Relaxed structures: MoSe2

One point defect at a time was put into MoSe2: Mo interstitial; H interstitial. The perfect cell has 24 atoms. Its lattice was held, and the atoms relaxed.

A neutral Mo interstitial in MoSe2 (P63/mmc), 24-atom cell, relaxed in rev-vdW-DF2 (VASP):
{"group": "P-3m1", "cell": {"a": 6.607, "c": 13.033}, "sites": [["Mo", "1b", 0, 0, 0.5], ["Mo", "2c", 0, 0, 0.2543], ["Mo", "6i", 0.0155, 0.5078, 0.7496], ["Se", "2d", "1/3", "2/3", 0.6153], ["Se", "2d", "1/3", "2/3", 0.8836], ["Se", "6i", 0.1655, 0.331, 0.1246], ["Se", "6i", 0.1725, 0.3449, 0.3806]]}

A neutral H interstitial in MoSe2 (P63/mmc), 24-atom cell, spin-polarized, relaxed in rev-vdW-DF2 (VASP):
{"group": "P-6m2", "cell": {"a": 6.607, "c": 13.033}, "sites": [["H", "1e", "2/3", "1/3", 0], ["Mo", "1b", 0, 0, 0.5], ["Mo", "1c", "1/3", "2/3", 0], ["Mo", "3j", 0.3261, 0.1631, 0], ["Mo", "3k", 0.0003, 0.5001, 0.5], ["Se", "2g", 0, 0, 0.1325], ["Se", "2h", "1/3", "2/3", 0.371], ["Se", "6n", 0.0035, 0.5018, 0.1309], ["Se", "6n", 0.3334, 0.1667, 0.3712]]}
